Relaxed structures from a DFT study of interstitial W in Ta3N5 (Cmcm)

They can include metastable forms and reference structures, such as a clean host or a free molecule. Learned potentials proposed many of the starting structures, and made any amorphous part.

A periodic cell (N50Ta30W, charge +4), relaxed in r2SCAN:
81
Lattice="0 -10.2616 0 0 0 10.2984 -9.6807 -5.1308 0" pbc="T T T"
Ta -5.742 -6.583 0.537
Ta -0.078 -1.451 0.539
Ta -3.902 -11.655 0.619
Ta -7.746 -11.619 0.609
Ta -1.915 -6.529 0.632
N -9.666 -12.301 0.747
N -5.835 -12.293 0.746
N -3.845 -7.109 0.771
N -1.976 -1.968 0.779
N -7.748 -6.918 0.888
N -3.891 -9.8 1.214
N -7.739 -9.745 1.164
N -1.928 -4.667 1.212
N -9.305 -14.978 1.294
N -6.183 -4.715 1.285
Ta -9.611 -13.334 2.568
Ta -5.89 -13.339 2.57
N -7.756 -12.469 2.571
Ta -7.765 -8.275 2.572
Ta -3.86 -8.271 2.569
N -1.909 -7.603 2.568
N -5.809 -7.534 2.572
W -7.748 -5.495 2.576
Ta -1.979 -3.143 2.571
N -3.92 -2.521 2.571
N -0.012 -2.428 2.576
N -9.313 -14.98 3.85
N -3.888 -9.799 3.927
N -6.18 -4.72 3.85
N -1.917 -4.667 3.933
N -7.742 -9.752 3.977
N -7.749 -6.922 4.264
N -9.667 -12.305 4.391
N -5.837 -12.3 4.397
N -3.843 -7.108 4.365
N -1.98 -1.969 4.365
Ta -3.903 -11.655 4.523
Ta -7.749 -11.627 4.537
Ta -1.916 -6.529 4.514
Ta -5.738 -6.581 4.604
Ta -0.082 -1.453 4.604
Ta -9.665 -14.023 5.794
Ta -7.748 -8.936 5.804
Ta -3.857 -8.939 5.769
Ta -5.831 -3.756 5.798
Ta -1.959 -3.813 5.774
N -7.748 -13.392 5.924
N -9.67 -8.26 5.872
N -5.822 -8.262 5.876
N -1.928 -8.327 5.889
N -3.884 -3.201 5.891
N -3.914 -10.782 6.37
N -7.757 -10.731 6.414
N -1.912 -5.651 6.373
N -5.682 -5.607 6.366
N -0.126 -0.479 6.365
N -5.811 -13.045 7.718
Ta -7.739 -12.302 7.718
N -3.877 -7.872 7.722
N 0 -7.921 7.723
N -7.746 -7.772 7.721
Ta -1.954 -7.178 7.721
Ta -5.786 -7.13 7.72
N -1.931 -2.736 7.72
Ta -3.847 -2.049 7.723
Ta -0.013 -1.999 7.721
N -7.758 -10.735 9.031
N -3.908 -10.78 9.068
N -1.906 -5.65 9.065
N -5.688 -5.605 9.072
N -0.129 -0.477 9.079
N -7.746 -13.39 9.515
Ta -9.667 -14.017 9.641
Ta -7.75 -8.94 9.624
N -9.671 -8.258 9.572
N -5.826 -8.26 9.565
N -1.93 -8.329 9.557
Ta -5.835 -3.76 9.649
N -3.885 -3.198 9.553
Ta -3.859 -8.934 9.669
Ta -1.962 -3.812 9.668

A periodic cell (N50Ta30W, charge +4, atomic moments summing to 1.7 μB), relaxed in r2SCAN:
81
Lattice="0 -10.2616 0 0 0 10.2984 -9.6807 -5.1308 0" pbc="T T T"
Ta -7.756 -11.669 0.6
Ta -3.883 -11.668 0.61
Ta -5.765 -6.573 0.585
Ta -1.951 -6.535 0.62
Ta -0.065 -1.441 0.586
N -5.832 -12.294 0.737
N -0.009 -7.167 0.737
N -3.871 -7.119 0.77
N -1.965 -1.974 0.78
N -7.757 -6.868 1.041
N -7.752 -9.775 1.139
N -3.871 -9.817 1.205
N -1.967 -4.681 1.202
N -9.366 -14.946 1.294
N -6.152 -4.685 1.286
Ta -5.835 -13.3 2.569
N -7.766 -12.516 2.57
Ta -7.771 -8.394 2.569
Ta -3.892 -8.318 2.57
Ta -0.014 -8.16 2.57
N -5.793 -7.706 2.572
N -1.936 -7.569 2.57
W -7.764 -5.323 2.577
Ta -1.962 -3.183 2.57
N -0.039 -2.6 2.574
N -3.91 -2.481 2.57
N -9.362 -14.947 3.848
N -6.149 -4.689 3.849
N -3.863 -9.817 3.938
N -1.964 -4.683 3.943
N -7.738 -9.777 4.006
N -7.759 -6.875 4.114
N -5.832 -12.299 4.404
N -0.011 -7.171 4.402
N -3.871 -7.12 4.369
N -1.969 -1.978 4.363
Ta -7.758 -11.673 4.543
Ta -3.885 -11.667 4.532
Ta -1.954 -6.537 4.526
Ta -5.768 -6.574 4.555
Ta -0.069 -1.444 4.555
Ta -7.761 -8.982 5.846
Ta -3.893 -8.942 5.768
Ta -0.014 -8.899 5.801
Ta -5.824 -3.767 5.798
Ta -1.946 -3.815 5.772
N -7.757 -13.41 5.912
N -9.657 -8.263 5.851
N -5.856 -8.264 5.858
N -1.955 -8.334 5.896
N -3.879 -3.207 5.898
N -5.727 -5.627 6.347
N -0.111 -0.498 6.344
N -7.779 -10.774 6.423
N -3.941 -10.784 6.378
N -1.907 -5.652 6.383
N -5.816 -13.064 7.719
Ta -7.75 -12.346 7.719
N -3.907 -7.866 7.721
N -0.015 -7.939 7.72
N -7.757 -7.815 7.722
Ta -1.974 -7.185 7.721
Ta -5.805 -7.13 7.719
N -1.923 -2.729 7.721
Ta -3.85 -2.053 7.723
Ta -0.014 -1.998 7.722
N -7.762 -10.777 9.018
N -3.93 -10.782 9.06
N -1.905 -5.651 9.058
N -5.724 -5.626 9.092
N -0.1 -0.497 9.095
N -7.758 -13.41 9.528
N -1.955 -8.336 9.548
N -3.878 -3.205 9.548
Ta -7.76 -8.985 9.585
Ta -0.015 -8.895 9.642
N -9.657 -8.264 9.591
N -5.861 -8.263 9.588
Ta -5.826 -3.768 9.643
Ta -3.893 -8.938 9.674
Ta -1.947 -3.814 9.667

A periodic cell (N50Ta30W, charge +2), relaxed in r2SCAN:
81
Lattice="0 -10.2616 0 0 0 10.2984 -9.6807 -5.1308 0" pbc="T T T"
Ta -7.784 -11.652 0.609
Ta -3.838 -11.65 0.604
Ta -5.814 -6.46 0.596
Ta -1.949 -6.515 0.632
Ta 0 -1.379 0.637
N -7.737 -7.113 0.735
N -3.903 -7.115 0.733
N -0.027 -7.078 0.785
N -1.925 -1.968 0.771
N -5.811 -12.004 0.953
N -0.04 -9.784 1.208
N -1.914 -4.659 1.211
N -5.809 -4.583 1.15
N -7.468 -9.774 1.279
N -4.178 -9.781 1.268
N -7.791 -12.85 2.575
W -5.838 -10.384 2.582
Ta -0.036 -8.269 2.572
Ta -7.664 -8.127 2.574
Ta -3.989 -8.145 2.569
N -2.001 -7.588 2.571
N -9.647 -7.539 2.571
N -5.824 -7.212 2.571
Ta -5.817 -3.127 2.571
Ta -1.93 -3.149 2.573
N -3.834 -2.568 2.574
N -7.462 -9.773 3.87
N -4.164 -9.786 3.869
N -0.042 -9.784 3.941
N -1.907 -4.661 3.935
N -5.798 -4.588 3.99
N -5.814 -12.014 4.207
N -7.738 -7.115 4.407
N -3.904 -7.119 4.41
N -0.031 -7.082 4.362
N -1.925 -1.971 4.373
Ta -7.79 -11.658 4.538
Ta -3.841 -11.652 4.539
Ta -1.953 -6.515 4.516
Ta -0.005 -1.379 4.512
Ta -5.816 -6.463 4.554
Ta -7.753 -8.878 5.796
Ta -3.885 -8.876 5.791
Ta -0.008 -8.911 5.768
Ta -5.818 -3.788 5.814
Ta -1.947 -3.779 5.764
N -7.735 -13.375 5.875
N -1.946 -8.308 5.895
N -5.816 -8.245 5.922
N -0.004 -3.172 5.894
N -3.893 -3.119 5.884
N -7.839 -10.732 6.354
N -3.802 -10.731 6.356
N -9.647 -5.62 6.38
N -5.833 -5.577 6.428
N -1.996 -5.625 6.375
N -5.815 -12.889 7.721
Ta -7.755 -12.246 7.725
Ta -3.858 -12.249 7.72
N -7.752 -7.89 7.722
N -3.878 -7.885 7.721
N -0.003 -7.829 7.723
Ta -5.808 -7.165 7.721
Ta -1.917 -7.144 7.724
N -1.942 -2.707 7.723
Ta -0.02 -2.014 7.723
N -5.819 -5.581 9.015
N -7.825 -10.731 9.09
N -3.79 -10.73 9.086
N -9.648 -5.619 9.063
N -1.985 -5.622 9.068
N -5.817 -8.242 9.521
N -7.733 -13.375 9.571
Ta -7.751 -8.873 9.648
Ta -3.886 -8.874 9.647
N -1.946 -8.307 9.555
Ta -5.818 -3.791 9.614
N -0.003 -3.173 9.553
N -3.898 -3.115 9.566
Ta -0.008 -8.91 9.675
Ta -1.949 -3.774 9.68

A periodic cell (N50Ta30W, charge +6), relaxed in r2SCAN:
81
Lattice="0 -10.2616 0 0 0 10.2984 -9.6807 -5.1308 0" pbc="T T T"
Ta -7.746 -11.681 0.598
Ta -3.876 -11.651 0.604
Ta -5.729 -6.58 0.582
Ta -1.94 -6.519 0.614
Ta -0.086 -1.452 0.579
N -5.818 -12.288 0.739
N -0.001 -7.163 0.739
N -3.86 -7.086 0.775
N -1.956 -1.946 0.782
N -7.741 -9.76 1.112
N -3.859 -9.796 1.196
N -7.748 -6.765 1.178
N -1.955 -4.663 1.193
N -9.321 -14.938 1.314
N -6.171 -4.676 1.306
Ta -5.79 -13.291 2.566
N -7.755 -12.606 2.57
Ta -7.762 -8.468 2.569
Ta -3.877 -8.322 2.569
Ta -0.038 -8.155 2.566
N -5.785 -7.703 2.572
N -1.937 -7.553 2.569
W -7.757 -5.354 2.589
Ta -1.954 -3.193 2.571
N -0.028 -2.598 2.576
N -3.885 -2.462 2.569
N -9.317 -14.943 3.824
N -6.179 -4.685 3.818
N -3.856 -9.797 3.946
N -7.722 -9.761 4.031
N -7.751 -6.773 3.983
N -1.946 -4.664 3.951
N -5.82 -12.3 4.402
N -0.001 -7.171 4.397
N -3.857 -7.086 4.363
N -1.963 -1.95 4.362
Ta -7.748 -11.686 4.544
Ta -3.88 -11.651 4.535
Ta -1.939 -6.521 4.531
Ta -5.727 -6.584 4.56
Ta -0.094 -1.457 4.563
Ta -3.888 -8.934 5.775
Ta -0.008 -8.876 5.802
N -9.626 -8.24 5.823
N -5.866 -8.238 5.834
Ta -1.932 -3.807 5.783
Ta -5.809 -3.743 5.81
N -7.747 -13.395 5.901
Ta -7.751 -9 5.892
N -1.952 -8.317 5.895
N -3.861 -3.192 5.896
N -5.715 -5.612 6.329
N -0.102 -0.483 6.33
N -7.776 -10.794 6.425
N -3.943 -10.769 6.381
N -1.886 -5.639 6.387
N -5.803 -13.071 7.718
Ta -7.745 -12.357 7.721
N -0.009 -7.945 7.721
N -7.748 -7.816 7.72
N -3.915 -7.844 7.721
Ta -1.972 -7.174 7.721
Ta -5.795 -7.093 7.719
N -1.893 -2.71 7.72
Ta -3.835 -2.04 7.724
Ta -0.006 -1.957 7.721
N -7.753 -10.795 9.017
N -3.932 -10.765 9.054
N -5.705 -5.611 9.107
N -1.885 -5.637 9.054
N -0.099 -0.482 9.11
N -7.747 -13.399 9.538
Ta -7.749 -8.998 9.538
N -3.86 -3.186 9.548
Ta -0.01 -8.876 9.645
N -1.954 -8.319 9.551
N -9.626 -8.239 9.618
N -5.871 -8.236 9.61
Ta -5.813 -3.748 9.644
Ta -3.888 -8.928 9.667
Ta -1.932 -3.805 9.659

A periodic cell (N50Ta30W, charge +3, atomic moments summing to 0.9 μB), relaxed in r2SCAN:
81
Lattice="0 -10.2616 0 0 0 10.2984 -9.6807 -5.1308 0" pbc="T T T"
Ta -7.807 -11.67 0.574
Ta -3.826 -11.665 0.572
Ta -9.678 -6.509 0.634
Ta -5.815 -6.46 0.603
Ta -1.959 -6.507 0.628
N -7.737 -7.134 0.738
N -3.905 -7.123 0.739
N -0.035 -7.073 0.781
N -1.92 -1.962 0.768
N -5.813 -12.007 0.929
N -0.021 -9.779 1.209
N -1.939 -4.651 1.214
N -5.811 -4.583 1.158
N -7.416 -9.796 1.291
N -4.19 -9.797 1.276
N -7.79 -12.776 2.576
W -5.815 -10.459 2.579
Ta -0.042 -8.265 2.572
Ta -3.977 -8.156 2.57
Ta -7.683 -8.143 2.572
N -1.997 -7.596 2.571
N -9.654 -7.546 2.571
N -5.832 -7.248 2.572
Ta -5.834 -3.117 2.572
Ta -1.938 -3.134 2.572
N -3.848 -2.484 2.574
N -7.416 -9.798 3.855
N -4.179 -9.802 3.862
N -0.019 -9.78 3.939
N -1.932 -4.652 3.933
N -5.806 -4.588 3.985
N -5.814 -12.013 4.227
N -7.738 -7.138 4.405
N -3.907 -7.128 4.405
N -0.039 -7.077 4.365
N -1.92 -1.963 4.375
Ta -5.818 -6.464 4.546
Ta -1.962 -6.507 4.518
Ta 0 -1.379 4.515
Ta -7.812 -11.674 4.572
Ta -3.827 -11.666 4.573
Ta -7.742 -8.868 5.801
Ta -3.888 -8.869 5.795
Ta -0.017 -8.916 5.77
Ta -5.816 -3.787 5.814
Ta -1.937 -3.78 5.768
N -7.736 -13.367 5.869
N -1.947 -8.306 5.894
N -5.813 -8.24 5.924
N 0 -3.171 5.894
N -3.892 -3.114 5.883
N -7.858 -10.724 6.356
N -3.783 -10.723 6.364
N -9.651 -5.622 6.38
N -5.831 -5.577 6.424
N -1.989 -5.624 6.373
N -9.679 -12.965 7.722
N -5.817 -12.884 7.721
Ta -7.759 -12.238 7.724
Ta -3.857 -12.244 7.721
N -7.749 -7.896 7.722
N -3.875 -7.885 7.721
Ta -5.804 -7.158 7.721
Ta -1.914 -7.146 7.724
N -1.943 -2.708 7.724
Ta -0.022 -2.017 7.723
N -5.822 -5.58 9.023
N -7.852 -10.722 9.088
N -3.778 -10.722 9.079
N -9.649 -5.62 9.064
N -1.978 -5.622 9.068
N -5.814 -8.237 9.519
N -7.735 -13.366 9.576
Ta -7.742 -8.863 9.644
Ta -3.89 -8.869 9.647
N -1.947 -8.304 9.555
Ta -5.816 -3.789 9.618
N -0.001 -3.173 9.554
N -3.897 -3.11 9.565
Ta -0.018 -8.914 9.673
Ta -1.939 -3.776 9.676

A periodic cell (N50Ta30W, charge +5, atomic moments summing to 0.9 μB), relaxed in r2SCAN:
81
Lattice="0 -10.2616 0 0 0 10.2984 -9.6807 -5.1308 0" pbc="T T T"
Ta -7.747 -11.656 0.603
Ta -3.885 -11.656 0.612
Ta -5.74 -6.583 0.559
Ta -1.929 -6.525 0.621
Ta -0.076 -1.451 0.558
N -9.675 -12.301 0.738
N -5.825 -12.297 0.738
N -3.853 -7.098 0.777
N -1.965 -1.96 0.781
N -7.749 -6.858 1.028
N -7.741 -9.76 1.141
N -3.877 -9.8 1.206
N -1.938 -4.667 1.204
N -9.306 -14.955 1.304
N -6.19 -4.692 1.297
Ta -9.669 -13.302 2.569
Ta -5.835 -13.308 2.569
N -7.755 -12.501 2.571
Ta -7.764 -8.387 2.57
Ta -3.872 -8.296 2.569
N -5.798 -7.628 2.572
N -1.92 -7.583 2.568
W -7.751 -5.391 2.578
Ta -1.961 -3.167 2.571
N -3.904 -2.489 2.57
N -0.02 -2.52 2.575
N -9.308 -14.959 3.833
N -6.189 -4.699 3.832
N -3.875 -9.8 3.936
N -1.928 -4.668 3.942
N -7.728 -9.762 4.005
N -7.751 -6.863 4.126
N -9.676 -12.308 4.4
N -5.826 -12.305 4.404
N -3.851 -7.098 4.361
N -1.969 -1.962 4.362
Ta -7.748 -11.662 4.539
Ta -3.887 -11.654 4.53
Ta -1.931 -6.527 4.524
Ta -5.74 -6.584 4.581
Ta -0.08 -1.452 4.582
Ta -9.678 -14.011 5.806
Ta -7.751 -8.969 5.849
Ta -3.874 -8.938 5.77
N -9.648 -8.248 5.848
Ta -1.945 -3.809 5.776
Ta -5.819 -3.747 5.807
N -7.748 -13.393 5.916
N -1.943 -8.323 5.894
N -5.845 -8.247 5.853
N -3.871 -3.196 5.896
N -5.692 -5.609 6.345
N -0.12 -0.48 6.346
N -7.769 -10.759 6.422
N -3.926 -10.776 6.376
N -1.903 -5.645 6.379
N -5.806 -13.057 7.718
Ta -7.741 -12.327 7.719
N -3.9 -7.857 7.721
N -0.005 -7.933 7.721
N -7.747 -7.793 7.722
Ta -1.97 -7.175 7.721
Ta -5.79 -7.108 7.719
N -1.91 -2.723 7.721
Ta -3.835 -2.044 7.724
Ta -0.01 -1.976 7.721
N -7.754 -10.762 9.022
N -3.92 -10.773 9.061
N -5.688 -5.608 9.092
N -1.897 -5.644 9.059
N -0.119 -0.479 9.095
N -7.747 -13.394 9.524
N -3.871 -3.192 9.549
Ta -9.68 -14.009 9.639
Ta -7.751 -8.971 9.584
N -1.944 -8.325 9.552
N -9.649 -8.247 9.594
N -5.85 -8.246 9.589
Ta -5.824 -3.751 9.643
Ta -3.874 -8.932 9.672
Ta -1.947 -3.809 9.666

A periodic cell (N100Ta60W, charge +4, atomic moments summing to 1.8 μB), relaxed in r2SCAN:
161
Lattice="5.8084 -5.1308 10.2984 5.8084 -5.1308 -10.2984 13.553 5.1308 0" pbc="T T T"
Ta 15.471 -1.358 -9.658
N 13.542 -1.964 -9.542
N 6.129 -4.64 -9.001
N 9.359 -4.641 -9.003
W 7.746 -5.278 -7.722
Ta 13.557 -3.108 -7.724
Ta 9.673 -2.989 -7.724
N 11.611 -2.429 -7.723
N 15.469 -2.417 -7.724
N 6.132 -4.64 -6.445
N 9.358 -4.641 -6.444
N 13.564 -4.64 -6.378
N 15.475 0.498 -6.377
N 7.75 -6.827 -6.194
N 9.675 -1.984 -5.895
N 13.542 -1.964 -5.906
N 17.41 -1.935 -5.936
Ta 11.628 -1.354 -5.761
Ta 15.47 -1.358 -5.788
Ta 9.74 -6.525 -5.742
Ta 19.308 -1.398 -5.742
Ta 7.741 -1.338 -5.744
Ta 13.551 -3.762 -4.539
Ta 17.434 -3.768 -4.531
Ta 5.82 -3.727 -4.487
Ta 9.667 -3.724 -4.482
N 19.41 -3.097 -4.461
Ta 15.488 1.369 -4.541
N 3.873 -3.159 -4.393
N 11.61 -3.165 -4.405
N 15.503 -3.168 -4.412
N 7.739 -3.132 -4.37
N 13.555 1.99 -4.375
N 19.258 -0.464 -3.956
N 9.788 -5.595 -3.949
N 13.569 -5.61 -3.929
N 7.749 -0.458 -3.906
N 11.61 -0.475 -3.926
N 15.48 -0.483 -3.937
N 11.605 -7.853 -2.564
Ta 9.675 -7.115 -2.561
Ta 13.556 -7.13 -2.589
N 5.796 -2.723 -2.584
N 9.677 -2.715 -2.596
N 13.558 -2.693 -2.594
N 17.447 -2.711 -2.6
N 21.302 -2.675 -2.575
Ta 3.867 -1.984 -2.588
Ta 7.746 -1.999 -2.56
Ta 11.638 -2.011 -2.584
Ta 15.502 -2.036 -2.626
Ta 19.358 -1.989 -2.568
N 15.493 2.455 -2.574
Ta 13.549 3.142 -2.58
N 11.639 2.421 -2.549
N 15.505 -0.488 -1.279
N 9.662 -5.605 -1.232
N 13.558 -5.589 -1.243
N 17.419 -5.606 -1.222
N 21.29 -5.614 -1.212
N 3.978 -0.464 -1.199
N 7.761 -0.48 -1.22
N 11.658 -0.473 -1.238
N 19.347 -0.463 -1.243
N 9.681 -8.289 -0.755
N 13.547 -8.263 -0.779
N 7.741 -3.158 -0.76
N 11.62 -3.149 -0.775
N 15.498 -3.113 -0.769
N 19.363 -3.141 -0.773
Ta 11.628 -8.857 -0.661
N 3.842 -3.093 -0.696
Ta 15.499 1.298 -0.711
N 9.694 1.962 -0.736
N 13.602 2.033 -0.688
Ta 5.819 -3.757 -0.612
Ta 9.684 -3.751 -0.608
Ta 17.432 -3.751 -0.621
Ta 21.296 -3.762 -0.609
Ta 13.555 -3.742 -0.629
Ta 7.742 1.369 -0.611
Ta 11.625 1.363 -0.618
Ta 9.657 -6.493 0.612
Ta 13.55 -6.468 0.595
Ta 17.438 -6.485 0.613
Ta 3.932 -1.394 0.594
Ta 7.774 -1.358 0.635
Ta 11.626 -1.372 0.614
Ta 15.494 -1.393 0.615
Ta 19.359 -1.37 0.613
Ta 13.5 3.734 0.593
N 11.611 -7.115 0.747
N 15.485 -7.114 0.747
N 9.697 -1.981 0.752
N 13.562 -1.96 0.754
N 17.429 -1.968 0.755
N 21.293 -1.965 0.758
N 5.835 -1.94 0.781
N 11.602 3.196 0.787
N 1.942 -1.694 1.049
N 15.501 0.513 1.147
N 5.832 -4.645 1.209
N 9.688 -4.648 1.221
N 13.558 -4.628 1.218
N 17.421 -4.636 1.223
N 21.282 -4.633 1.229
N 7.756 0.491 1.229
N 11.596 0.482 1.212
Ta 11.619 -8.121 2.574
N 9.674 -7.557 2.575
N 13.548 -7.403 2.575
Ta 5.827 -3.14 2.575
Ta 9.69 -3.113 2.575
Ta 13.548 -3.101 2.575
Ta 17.429 -3.106 2.575
Ta 21.28 -3.102 2.575
N 3.912 -2.551 2.575
N 7.776 -2.415 2.575
N 11.629 -2.415 2.575
N 15.494 -2.381 2.575
N 19.356 -2.409 2.575
Ta 15.49 1.904 2.574
Ta 11.606 1.984 2.575
N 13.529 2.563 2.576
N 5.833 -4.645 3.941
N 9.688 -4.649 3.929
N 13.558 -4.628 3.932
N 17.421 -4.636 3.927
N 11.597 0.481 3.938
N 15.502 0.512 4.003
N 11.61 -7.116 4.403
N 9.697 -1.982 4.397
N 13.562 -1.961 4.396
N 17.429 -1.968 4.395
N 21.293 -1.965 4.392
N 5.835 -1.94 4.369
Ta 9.657 -6.493 4.538
Ta 7.773 -1.358 4.515
Ta 11.625 -1.371 4.537
Ta 15.493 -1.393 4.536
Ta 19.359 -1.369 4.537
Ta 5.819 -3.756 5.762
Ta 9.685 -3.751 5.758
Ta 17.432 -3.751 5.77
Ta 13.556 -3.742 5.779
N 3.842 -3.093 5.847
N 7.741 -3.158 5.91
N 11.62 -3.149 5.926
N 15.498 -3.114 5.919
Ta 15.499 1.298 5.859
N 9.662 -5.605 6.382
N 11.657 -0.473 6.388
N 15.504 -0.488 6.428
N 19.347 -0.463 6.393
N 9.677 -2.715 7.746
N 13.558 -2.693 7.744
Ta 11.638 -2.011 7.734
Ta 15.502 -2.036 7.776
N 19.261 -0.464 9.106
Ta 9.667 -3.724 9.633
N 11.609 -3.166 9.556

A periodic cell (N100Ta60W, charge +2), relaxed in r2SCAN:
161
Lattice="5.8084 -5.1308 10.2984 5.8084 -5.1308 -10.2984 13.553 5.1308 0" pbc="T T T"
Ta 15.5 -1.36 -9.686
N 13.565 -1.954 -9.545
N 5.821 -4.635 -9.078
Ta 9.679 -3.068 -7.727
Ta 13.57 -3.087 -7.728
N 11.627 -2.362 -7.729
N 15.498 -2.404 -7.727
N 5.821 -4.636 -6.376
N 9.687 -4.584 -6.362
N 13.55 -4.624 -6.379
N 15.525 0.492 -6.363
N 13.563 -1.955 -5.91
N 17.434 -1.955 -5.915
N 21.312 -1.962 -5.892
N 9.691 -1.924 -5.905
Ta 7.749 -1.35 -5.762
Ta 11.627 -1.365 -5.775
Ta 15.499 -1.361 -5.769
Ta 19.363 -1.361 -5.784
Ta 9.681 -6.424 -5.731
Ta 17.432 -3.751 -4.545
Ta 5.815 -3.748 -4.545
Ta 9.684 -3.708 -4.517
Ta 13.56 -3.739 -4.536
Ta 15.5 1.382 -4.541
N 19.375 -3.153 -4.406
N 3.875 -3.143 -4.389
N 7.745 -3.131 -4.375
N 11.628 -3.098 -4.382
N 15.495 -3.139 -4.385
N 9.689 -5.552 -3.89
N 13.536 -5.595 -3.938
N 7.775 -0.454 -3.912
N 11.639 -0.461 -3.884
N 15.487 -0.459 -3.915
N 19.356 -0.471 -3.928
N 11.614 -7.833 -2.601
Ta 9.685 -7.116 -2.562
Ta 13.567 -7.121 -2.594
N 5.806 -2.702 -2.554
N 9.683 -2.663 -2.555
N 13.572 -2.692 -2.559
N 17.436 -2.666 -2.585
N 21.296 -2.711 -2.592
Ta 3.876 -1.985 -2.594
Ta 7.759 -1.989 -2.563
Ta 15.495 -1.99 -2.578
Ta 19.36 -1.984 -2.589
N 15.488 2.42 -2.564
N 11.627 2.47 -2.571
Ta 13.551 3.146 -2.568
Ta 11.632 -2.012 -2.533
N 17.447 -5.591 -1.273
N 3.88 -0.42 -1.266
N 9.697 -5.593 -1.219
N 13.585 -5.586 -1.245
N 21.294 -5.59 -1.242
N 7.726 -0.464 -1.218
N 11.614 -0.467 -1.217
N 15.419 -0.46 -1.208
N 19.446 -0.461 -1.214
N 9.683 -8.273 -0.767
N 13.553 -8.261 -0.78
N 3.872 -3.116 -0.786
N 9.686 1.992 -0.771
N 13.566 1.979 -0.751
Ta 17.441 -3.808 -0.676
Ta 5.798 -3.722 -0.667
N 7.734 -3.155 -0.743
N 11.626 -3.148 -0.744
N 15.528 -3.107 -0.717
N 19.35 -3.103 -0.724
Ta 15.507 1.407 -0.664
Ta 11.622 -8.879 -0.611
Ta 21.308 -3.75 -0.615
Ta 9.678 -3.744 -0.61
Ta 13.564 -3.747 -0.622
Ta 7.751 1.392 -0.621
Ta 11.624 1.382 -0.613
Ta 9.701 -6.479 0.631
Ta 13.558 -6.481 0.606
Ta 17.436 -6.496 0.623
Ta 11.604 -1.352 0.642
Ta 15.463 -1.371 0.604
Ta 19.399 -1.369 0.602
Ta 3.874 -1.293 0.575
Ta 7.741 -1.35 0.632
Ta 13.555 3.77 0.627
N 11.632 -7.097 0.748
N 15.499 -7.054 0.748
N 5.793 -1.961 0.736
N 15.504 3.169 0.736
N 9.666 -1.949 0.755
N 13.544 -1.928 0.782
N 21.32 -1.936 0.779
N 11.626 3.176 0.758
N 17.433 -1.745 0.957
N 9.681 -4.627 1.226
N 13.519 -4.634 1.208
N 17.443 -4.609 1.162
N 21.336 -4.638 1.208
N 3.878 0.547 1.207
N 7.743 0.508 1.223
N 11.619 0.506 1.225
N 5.524 -4.63 1.271
N 15.781 0.502 1.272
Ta 11.629 -8.226 2.571
N 9.719 -7.53 2.571
N 13.566 -7.521 2.571
Ta 9.656 -3.09 2.571
Ta 13.542 -3.124 2.571
Ta 17.429 -3.141 2.569
Ta 21.312 -3.124 2.572
Ta 5.691 -2.989 2.571
N 15.46 -2.583 2.573
N 19.406 -2.571 2.573
N 7.712 -2.418 2.571
N 11.586 -2.394 2.571
N 3.873 -2.077 2.571
W 17.43 -0.11 2.574
Ta 11.639 2.04 2.57
Ta 15.608 2.14 2.571
N 13.581 2.707 2.571
N 5.524 -4.631 3.872
N 9.681 -4.627 3.916
N 13.518 -4.634 3.934
N 11.62 0.506 3.916
N 15.784 0.501 3.872
N 17.442 -4.61 3.979
N 17.434 -1.752 4.193
N 11.631 -7.098 4.394
N 5.793 -1.962 4.406
N 9.666 -1.949 4.386
N 13.543 -1.928 4.36
N 21.322 -1.937 4.365
Ta 9.701 -6.48 4.511
Ta 7.741 -1.351 4.511
Ta 11.604 -1.351 4.501
Ta 15.463 -1.372 4.536
Ta 19.399 -1.37 4.538
Ta 17.441 -3.807 5.813
Ta 5.798 -3.722 5.811
Ta 9.678 -3.744 5.751
Ta 13.564 -3.745 5.764
Ta 15.506 1.405 5.808
N 7.734 -3.155 5.886
N 3.872 -3.116 5.929
N 11.625 -3.147 5.887
N 15.527 -3.106 5.859
N 19.351 -3.103 5.868
N 15.414 -0.46 6.35
N 9.696 -5.593 6.361
N 11.614 -0.468 6.359
N 19.452 -0.46 6.356
N 9.683 -2.664 7.698
N 13.57 -2.694 7.702
Ta 11.632 -2.011 7.677
Ta 15.494 -1.991 7.719
N 19.355 -0.47 9.071
N 11.627 -3.097 9.527
Ta 9.684 -3.708 9.659
